Relaxed structures: TaN

The outermost plane of Ta on both faces of a (11-20) film of TaN was replaced by V, Nb or Mo. The film has 10 atoms in its cell. They relaxed, at the in-plane lattice that an earlier step gave it.

A (11-20) film of TaN, about 7 Å thick, relaxed in PBE (Quantum ESPRESSO):
10
Lattice="2.8978 0 0 0 5.1099 0 0 0 18.9003" pbc="T T F"
Ta 1.449 2.67 6.591
N 0 4.137 6.661
Ta 1.449 0 7.948
N 0 1.691 7.945
Ta 1.449 2.561 9.45
N 0 4.289 9.45
Ta 1.449 0 10.953
N 0 1.691 10.956
N 0 4.137 12.24
Ta 1.449 2.67 12.309

A (11-20) film of TaN, about 7 Å thick, with V for the outermost Ta, spin-polarized, relaxed in PBE (Quantum ESPRESSO):
10
Lattice="2.8978 0 0 0 5.1099 0 0 0 18.715" pbc="T T F"
N 0 4.071 6.616
V 1.449 2.733 6.665
Ta 1.449 0.004 7.839
N 0 1.692 7.884
Ta 1.449 2.547 9.358
N 0 4.299 9.358
N 0 1.692 10.831
Ta 1.449 0.004 10.877
V 1.449 2.733 12.05
N 0 4.071 12.099

A (11-20) film of TaN, about 7 Å thick, with Nb for the outermost Ta, relaxed in PBE (Quantum ESPRESSO):
10
Lattice="2.8978 0 0 0 5.1099 0 0 0 18.715" pbc="T T F"
Nb 1.449 2.671 6.491
N 0 4.148 6.576
Ta 1.449 0 7.857
N 0 1.685 7.875
Ta 1.449 2.554 9.358
N 0 4.284 9.358
N 0 1.685 10.84
Ta 1.449 0 10.858
N 0 4.148 12.139
Nb 1.449 2.671 12.224

A (11-20) film of TaN, about 7 Å thick, with Mo for the outermost Ta, spin-polarized, relaxed in PBE (Quantum ESPRESSO):
10
Lattice="2.8978 0 0 0 5.1099 0 0 0 18.715" pbc="T T F"
Mo 1.449 2.674 6.596
N 0 4.113 6.568
Ta 1.449 0.017 7.825
N 0 1.686 7.916
Ta 1.449 2.568 9.358
N 0 4.297 9.358
N 0 1.686 10.799
Ta 1.449 0.017 10.89
Mo 1.449 2.674 12.119
N 0 4.113 12.147
